Mg3CdH5F3 (Amm2)

Mg3CdH5F3 was built from Mg3CdF8 (Cmmm; itself made from MgF2 by substitution) by replacing 62.5% of the F by H in an ordered pattern.

Method
We optimised the atoms and lattice with plane-wave PBEsol in VASP, keeping the symmetry. We then ran the hybrid HSE06@PBE (GPAW) on the result. For comparison we relaxed it with the machine-learned potential SevenNet-0.

Computing times, on virtual CPUs of a shared server
Method | k-points | One run
PBEsol (VASP) | 5×5×4 | not given
GLLB-SC (GPAW) | 5×5×4 | 1.7 min on 2 CPUs
HSE06@PBE (GPAW) | 3×3×2 | 1.7 min on 2 CPUs
SevenNet-0 | n/a | under 1 s on 1 CPU
One run is the wall time to compute the 12-atom cell from scratch, at fixed geometry with those k-points, plus any analysis of its bands, orbitals and charges, which differs between methods.

The HSE06@PBE k-mesh misses a band edge, which was reached by a step of 0.32 eV along the PBEsol bands. In PBEsol, the conduction edge lies off the points of symmetry and was only roughly located, which at times puts the electron mass 10% or more off.

Structure
The crystal is orthorhombic (Amm2). Its primitive cell in POSCAR format:
Mg3CdH5F3
1.0
3.2367 0 3.3566
3.2367 0 -3.3566
0 6.0441 0
F H Mg Cd
3 5 3 1
Direct
0.2995 0.7005 0
0.6964 0.3036 0
0.6789 0.3211 0.5
0.796 0.8089 0.2493
0.1911 0.204 0.2493
0.3134 0.6866 0.5
0.796 0.8089 0.7507
0.1911 0.204 0.7507
0.5011 0.4989 0.2478
0.9964 0.0036 0
0.5011 0.4989 0.7522
0.0389 0.9611 0.5

Properties
Property | PBEsol | HSE06@PBE | SevenNet-0
Band gap (eV) | 2.58 | 3.91 | n/a
Formation energy (eV/atom) | −1.286 | n/a | −1.193
Volume per atom (Å³) | 10.94 | n/a | 12.02
Harmonic-mean electron mass (m_e) | 0.484 | n/a | n/a

In PBEsol the gap is indirect; the valence edge is mainly H s. GLLB-SC in the program GPAW disagrees on the band gap, giving 5.22 eV. Local-orbital PBE+D3(BJ) in the program CP2K has no result, as it failed a test of convergence.

Stability
At 0 K, SevenNet-0 finds almost no stiffness against one strain. Its PBEsol energy of mixing from Mg3CdF8 and Mg3CdH8 in the Cmmm structure is −39 meV/atom.